Relaxed structures: Rh4Ni

In Rh4Ni, every Ni atom was replaced by Fe, Co or Pt. Each began in the structure of Rh4Ni, and the atoms and the lattice relaxed within its symmetry.

Rh4Fe (I4/m), spin-polarized, not the ground state, relaxed in r2SCAN+rVV10:
{"group": "I4/m", "cell": {"a": 5.948, "c": 3.791}, "sites": [["Fe", "2a", 0, 0, 0], ["Rh", "8h", 0.1028, 0.6993, 0.5]]}

Rh4Co (I4/m), spin-polarized, relaxed in r2SCAN+rVV10:
{"group": "I4/m", "cell": {"a": 5.912, "c": 3.775}, "sites": [["Co", "2a", 0, 0, 0], ["Rh", "8h", 0.104, 0.7021, 0.5]]}

Rh4Pt (I4/m), relaxed in r2SCAN+rVV10:
{"group": "I4/m", "cell": {"a": 6.032, "c": 3.815}, "sites": [["Pt", "2a", 0, 0, 0], ["Rh", "8h", 0.0983, 0.6983, 0.5]]}

Rh4Pt (I4/m), held on the lattice of Rh4Ni, relaxed in r2SCAN:
{"group": "I4/m", "cell": {"a": 5.926, "c": 3.741}, "sites": [["Pt", "2a", 0, 0, 0], ["Rh", "8h", 0.0984, 0.6984, 0.5]]}

Rh4Pt (I4/m), held on the lattice of Rh4Ni, relaxed in PBEsol:
{"group": "I4/m", "cell": {"a": 5.898, "c": 3.722}, "sites": [["Pt", "2a", 0, 0, 0], ["Rh", "8h", 0.0985, 0.6984, 0.5]]}

Rh4Pt (I4/m), held on the lattice of Rh4Ni, relaxed in r2SCAN+rVV10:
{"group": "I4/m", "cell": {"a": 5.907, "c": 3.728}, "sites": [["Pt", "2a", 0, 0, 0], ["Rh", "8h", 0.0984, 0.6984, 0.5]]}

Rh4Pt (I4/m), held on the lattice of Rh4Ni, relaxed in HSE06:
{"group": "I4/m", "cell": {"a": 5.886, "c": 3.737}, "sites": [["Pt", "2a", 0, 0, 0], ["Rh", "8h", 0.0978, 0.6984, 0.5]]}
